Relaxed structures: SrFeO3

Biaxial strain was applied to SrFeO3 in the (110) plane. Positive strain is tensile. The atoms and the rest of the lattice relaxed, so that the only stress is the imposed one.

SrFeO3 (Pm-3m), spin-polarized, relaxed in rVV10 (VASP):
{"group": "Pm-3m", "cell": {"a": 3.861}, "sites": [["Fe", "1b", 0.5, 0.5, 0.5], ["O", "3c", 0, 0.5, 0.5], ["Sr", "1a", 0, 0, 0]]}

SrFeO3 (Pm-3m), spin-polarized, relaxed in SOGGA (VASP):
{"group": "Pm-3m", "cell": {"a": 3.787}, "sites": [["Fe", "1b", 0.5, 0.5, 0.5], ["O", "3c", 0, 0.5, 0.5], ["Sr", "1a", 0, 0, 0]]}

SrFeO3 (Pm-3m), -3% biaxial strain in the (110) plane, spin-polarized, relaxed in r2SCAN (our DFT code):
{"group": "Cmmm", "cell": {"a": 5.251, "b": 5.499, "c": 3.713}, "sites": [["Fe", "2c", 0, 0.5, 0.5], ["O", "2b", 0, 0.5, 0], ["O", "4f", 0.25, 0.25, 0.5], ["Sr", "2a", 0, 0, 0]]}

SrFeO3 (Pm-3m), -3% biaxial strain in the (110) plane, spin-polarized, relaxed in PBEsol (our DFT code):
{"group": "Cmmm", "cell": {"a": 5.195, "b": 5.467, "c": 3.673}, "sites": [["Fe", "2c", 0, 0.5, 0.5], ["O", "2b", 0, 0.5, 0], ["O", "4f", 0.25, 0.25, 0.5], ["Sr", "2a", 0, 0, 0]]}

SrFeO3 (Pm-3m), -3% biaxial strain in the (110) plane, spin-polarized, relaxed in rVV10 (VASP):
{"group": "Cmmm", "cell": {"a": 5.297, "b": 5.579, "c": 3.745}, "sites": [["Fe", "2c", 0, 0.5, 0.5], ["O", "2b", 0, 0.5, 0], ["O", "4f", 0.25, 0.25, 0.5], ["Sr", "2a", 0, 0, 0]]}

SrFeO3 (Pm-3m), -3% biaxial strain in the (110) plane, spin-polarized, relaxed in HSE06 (our DFT code):
{"group": "Cmmm", "cell": {"a": 5.261, "b": 5.53, "c": 3.72}, "sites": [["Fe", "2c", 0, 0.5, 0.5], ["O", "2b", 0, 0.5, 0], ["O", "4f", 0.25, 0.25, 0.5], ["Sr", "2a", 0, 0, 0]]}

SrFeO3 (Pm-3m), -1.5% biaxial strain in the (110) plane, spin-polarized, relaxed in r2SCAN (our DFT code):
{"group": "Cmmm", "cell": {"a": 5.332, "b": 5.455, "c": 3.77}, "sites": [["Fe", "2c", 0, 0.5, 0.5], ["O", "2b", 0, 0.5, 0], ["O", "4f", 0.25, 0.25, 0.5], ["Sr", "2a", 0, 0, 0]]}

SrFeO3 (Pm-3m), -1.5% biaxial strain in the (110) plane, spin-polarized, relaxed in PBEsol (our DFT code):
{"group": "Cmmm", "cell": {"a": 5.275, "b": 5.41, "c": 3.73}, "sites": [["Fe", "2c", 0, 0.5, 0.5], ["O", "2b", 0, 0.5, 0], ["O", "4f", 0.25, 0.25, 0.5], ["Sr", "2a", 0, 0, 0]]}

SrFeO3 (Pm-3m), -1.5% biaxial strain in the (110) plane, spin-polarized, relaxed in rVV10 (VASP):
{"group": "Cmmm", "cell": {"a": 5.379, "b": 5.518, "c": 3.803}, "sites": [["Fe", "2c", 0, 0.5, 0.5], ["O", "2b", 0, 0.5, 0], ["O", "4f", 0.25, 0.25, 0.5], ["Sr", "2a", 0, 0, 0]]}

SrFeO3 (Pm-3m), -1.5% biaxial strain in the (110) plane, spin-polarized, relaxed in HSE06 (our DFT code):
{"group": "Cmmm", "cell": {"a": 5.342, "b": 5.475, "c": 3.778}, "sites": [["Fe", "2c", 0, 0.5, 0.5], ["O", "2b", 0, 0.5, 0], ["O", "4f", 0.25, 0.25, 0.5], ["Sr", "2a", 0, 0, 0]]}

SrFeO3 (Pm-3m), +1.5% biaxial strain in the (110) plane, spin-polarized, relaxed in r2SCAN (our DFT code):
{"group": "Cmmm", "cell": {"a": 5.366, "b": 5.494, "c": 3.885}, "sites": [["Fe", "2c", 0, 0.5, 0.5], ["O", "2b", 0, 0.5, 0], ["O", "4f", 0.25, 0.25, 0.5], ["Sr", "2a", 0, 0, 0]]}

SrFeO3 (Pm-3m), +1.5% biaxial strain in the (110) plane, spin-polarized, relaxed in PBEsol (our DFT code):
{"group": "Cmmm", "cell": {"a": 5.305, "b": 5.435, "c": 3.843}, "sites": [["Fe", "2c", 0, 0.5, 0.5], ["O", "2b", 0, 0.5, 0], ["O", "4f", 0.25, 0.25, 0.5], ["Sr", "2a", 0, 0, 0]]}

SrFeO3 (Pm-3m), +1.5% biaxial strain in the (110) plane, spin-polarized, relaxed in rVV10 (VASP):
{"group": "Cmmm", "cell": {"a": 5.408, "b": 5.543, "c": 3.919}, "sites": [["Fe", "2c", 0, 0.5, 0.5], ["O", "2b", 0, 0.5, 0], ["O", "4f", 0.25, 0.25, 0.5], ["Sr", "2a", 0, 0, 0]]}

SrFeO3 (Pm-3m), +1.5% biaxial strain in the (110) plane, spin-polarized, relaxed in HSE06 (our DFT code):
{"group": "Cmmm", "cell": {"a": 5.377, "b": 5.505, "c": 3.893}, "sites": [["Fe", "2c", 0, 0.5, 0.5], ["O", "2b", 0, 0.5, 0], ["O", "4f", 0.25, 0.25, 0.5], ["Sr", "2a", 0, 0, 0]]}

SrFeO3 (Pm-3m), +3% biaxial strain in the (110) plane, spin-polarized, relaxed in r2SCAN (our DFT code):
{"group": "Cmmm", "cell": {"a": 5.322, "b": 5.575, "c": 3.942}, "sites": [["Fe", "2c", 0, 0.5, 0.5], ["O", "2b", 0, 0.5, 0], ["O", "4f", 0.25, 0.25, 0.5], ["Sr", "2a", 0, 0, 0]]}

SrFeO3 (Pm-3m), +3% biaxial strain in the (110) plane, spin-polarized, relaxed in PBEsol (our DFT code):
{"group": "Cmmm", "cell": {"a": 5.257, "b": 5.516, "c": 3.9}, "sites": [["Fe", "2c", 0, 0.5, 0.5], ["O", "2b", 0, 0.5, 0], ["O", "4f", 0.25, 0.25, 0.5], ["Sr", "2a", 0, 0, 0]]}

SrFeO3 (Pm-3m), +3% biaxial strain in the (110) plane, spin-polarized, relaxed in rVV10 (VASP):
{"group": "Cmmm", "cell": {"a": 5.358, "b": 5.624, "c": 3.977}, "sites": [["Fe", "2c", 0, 0.5, 0.5], ["O", "2b", 0, 0.5, 0], ["O", "4f", 0.25, 0.25, 0.5], ["Sr", "2a", 0, 0, 0]]}

SrFeO3 (Pm-3m), +3% biaxial strain in the (110) plane, spin-polarized, relaxed in SOGGA (VASP):
{"group": "Cmmm", "cell": {"a": 5.255, "b": 5.516, "c": 3.9}, "sites": [["Fe", "2c", 0, 0.5, 0.5], ["O", "2b", 0, 0.5, 0], ["O", "4f", 0.25, 0.25, 0.5], ["Sr", "2a", 0, 0, 0]]}

SrFeO3 (Pm-3m), +3% biaxial strain in the (110) plane, spin-polarized, relaxed in HSE06 (our DFT code):
{"group": "Cmmm", "cell": {"a": 5.333, "b": 5.587, "c": 3.95}, "sites": [["Fe", "2c", 0, 0.5, 0.5], ["O", "2b", 0, 0.5, 0], ["O", "4f", 0.25, 0.25, 0.5], ["Sr", "2a", 0, 0, 0]]}

SrFeO3 (Pm-3m), +3% biaxial strain in the (110) plane, other dimensions held, spin-polarized, relaxed in r2SCAN (our DFT code):
{"group": "Cmmm", "cell": {"a": 5.413, "b": 5.575, "c": 3.942}, "sites": [["Fe", "2c", 0, 0.5, 0.5], ["O", "2b", 0, 0.5, 0], ["O", "4f", 0.25, 0.25, 0.5], ["Sr", "2a", 0, 0, 0]]}

SrFeO3 (Pm-3m), +3% biaxial strain in the (110) plane, other dimensions held, spin-polarized, relaxed in PBEsol (our DFT code):
{"group": "Cmmm", "cell": {"a": 5.355, "b": 5.516, "c": 3.9}, "sites": [["Fe", "2c", 0, 0.5, 0.5], ["O", "2b", 0, 0.5, 0], ["O", "4f", 0.25, 0.25, 0.5], ["Sr", "2a", 0, 0, 0]]}

SrFeO3 (Pm-3m), +3% biaxial strain in the (110) plane, other dimensions held, spin-polarized, relaxed in rVV10 (VASP):
{"group": "Cmmm", "cell": {"a": 5.461, "b": 5.624, "c": 3.977}, "sites": [["Fe", "2c", 0, 0.5, 0.5], ["O", "2b", 0, 0.5, 0], ["O", "4f", 0.25, 0.25, 0.5], ["Sr", "2a", 0, 0, 0]]}

SrFeO3 (Pm-3m), +3% biaxial strain in the (110) plane, other dimensions held, spin-polarized, relaxed in HSE06 (our DFT code):
{"group": "Cmmm", "cell": {"a": 5.424, "b": 5.587, "c": 3.95}, "sites": [["Fe", "2c", 0, 0.5, 0.5], ["O", "2b", 0, 0.5, 0], ["O", "4f", 0.25, 0.25, 0.5], ["Sr", "2a", 0, 0, 0]]}
